Crystal record: CaZnAg4 (F-43m)

This crystal was built from CaMgAg4 (F-43m) by replacing Mg by Zn.

How was it computed?
We optimised the atoms and lattice with plane-wave r2SCAN in our DFT code, keeping the symmetry. For comparison we relaxed it with PBEsol (our DFT code).

Computing times, on virtual CPUs of a shared AMD EPYC server
Method | k-points | One run
r2SCAN (our DFT code) | 9×9×9 | 44 s on 1 CPU
PBEsol (our DFT code) | 9×9×9 | 32 s on 1 CPU
rSCAN (VASP) | 9×9×9 | not given
r2SCAN-L (VASP) | 9×9×9 | not given
HSE06 (our DFT code) | 7×7×7 | 47 s on 6 CPUs
One run is the wall time to compute the 6-atom cell from scratch, at fixed geometry with those k-points, plus any analysis of its bands, orbitals and charges, which differs between methods.

A machine-learned potential finds that this structure, once disturbed, distorts and gains at least 16 meV per atom. The plasma energy is the unscreened one, from the bands' slopes on the Fermi surface, which was sampled on a fine grid of its own, and not on the k-mesh. It is not the plasmon's energy, which is shifted by transitions between bands. Among metals that have been measured, Drude fits to optical data mostly come within 10% of such values for simple and noble metals. They are up to about 40% lower for transition metals and their compounds, and lower still for strongly correlated ones. The product ρλ of resistivity and mean free path follows from the Fermi surface alone, which was sampled on a fine grid of its own, and not on the k-mesh. It assumes one mean free path λ for all electrons, and gives neither ρ nor λ by itself. The smaller it is, the less resistivity a thin film's or wire's surfaces add. As a guide to real films it is rough: among metals that have been measured, fits to resistivity against thickness match it for some, and are larger for most, at times tenfold.

Where are the atoms?
The crystal is cubic (F-43m). Its primitive cell in JSON:
{"lattice_angstrom": [[0.0, 3.9041, 3.9041], [3.9041, 0.0, 3.9041], [3.9041, 3.9041, 0.0]], "species": ["Zn", "Ca", "Ag", "Ag", "Ag", "Ag"], "fractional": [[0.75, 0.75, 0.75], [0.0, 0.0, 0.0], [0.3754, 0.8739, 0.3754], [0.3754, 0.3754, 0.8739], [0.3754, 0.3754, 0.3754], [0.8739, 0.3754, 0.3754]]}

What is known of its stability?
At 0 K, PBEsol finds no imaginary vibration at the zone centre.

What does the calculation predict?
Method | Formation energy (eV/atom) | Volume per atom (Å³) | Drude plasma energy (mean over directions), in eV | Resistivity times mean free path, ρλ (mean over directions), in 10⁻¹⁶ Ω m²
r2SCAN | −0.095 | 19.84 | 5.82 | 11.5
PBEsol | −0.111 | 19.24 | 5.56 | 11.4

It has no band gap in r2SCAN. It has none in HSE06 either. r2SCAN+D4 in our DFT code has no result, as its dispersion term jumps near this geometry.